Relaxed structures: Hf3ZrO8

Hydrostatic pressure was applied to Hf3ZrO8. The atoms and the lattice relaxed at each pressure.

Hf3ZrO8 (Cmmm), unstable to distortion according to a learned potential, relaxed in PBE (VASP):
{"group": "Cmmm", "cell": {"a": 7.189, "b": 10.168, "c": 3.595}, "sites": [["Hf", "2d", 0, 0, 0.5], ["Hf", "4e", 0.25, 0.25, 0], ["O", "4i", 0, 0.1247, 0], ["O", "4i", 0, 0.3737, 0], ["O", "8q", 0.2484, 0.1255, 0.5], ["Zr", "2c", 0, 0.5, 0.5]]}

Hf3ZrO8 (Cmmm), at 2.5 GPa, relaxed in r2SCAN (VASP):
{"group": "Cmmm", "cell": {"a": 7.117, "b": 10.066, "c": 3.559}, "sites": [["Hf", "2d", 0, 0, 0.5], ["Hf", "4e", 0.25, 0.25, 0], ["O", "4i", 0, 0.1247, 0], ["O", "4i", 0, 0.3734, 0], ["O", "8q", 0.2482, 0.1256, 0.5], ["Zr", "2c", 0, 0.5, 0.5]]}

Hf3ZrO8 (Cmmm), at 2.5 GPa, relaxed in PBE (VASP):
{"group": "Cmmm", "cell": {"a": 7.166, "b": 10.134, "c": 3.583}, "sites": [["Hf", "2d", 0, 0, 0.5], ["Hf", "4e", 0.25, 0.25, 0], ["O", "4i", 0, 0.1247, 0], ["O", "4i", 0, 0.3737, 0], ["O", "8q", 0.2485, 0.1255, 0.5], ["Zr", "2c", 0, 0.5, 0.5]]}

Hf3ZrO8 (Cmmm), at 5 GPa, relaxed in PBE (VASP):
{"group": "Cmmm", "cell": {"a": 7.143, "b": 10.102, "c": 3.572}, "sites": [["Hf", "2d", 0, 0, 0.5], ["Hf", "4e", 0.25, 0.25, 0], ["O", "4i", 0, 0.1247, 0], ["O", "4i", 0, 0.3737, 0], ["O", "8q", 0.2485, 0.1255, 0.5], ["Zr", "2c", 0, 0.5, 0.5]]}

Hf3ZrO8 (Cmmm), at 7.5 GPa, relaxed in r2SCAN (VASP):
{"group": "Cmmm", "cell": {"a": 7.077, "b": 10.009, "c": 3.539}, "sites": [["Hf", "2d", 0, 0, 0.5], ["Hf", "4e", 0.25, 0.25, 0], ["O", "4i", 0, 0.1247, 0], ["O", "4i", 0, 0.3734, 0], ["O", "8q", 0.2482, 0.1256, 0.5], ["Zr", "2c", 0, 0.5, 0.5]]}

Hf3ZrO8 (Cmmm), at 7.5 GPa, relaxed in PBE (VASP):
{"group": "Cmmm", "cell": {"a": 7.122, "b": 10.072, "c": 3.561}, "sites": [["Hf", "2d", 0, 0, 0.5], ["Hf", "4e", 0.25, 0.25, 0], ["O", "4i", 0, 0.1247, 0], ["O", "4i", 0, 0.3737, 0], ["O", "8q", 0.2485, 0.1255, 0.5], ["Zr", "2c", 0, 0.5, 0.5]]}
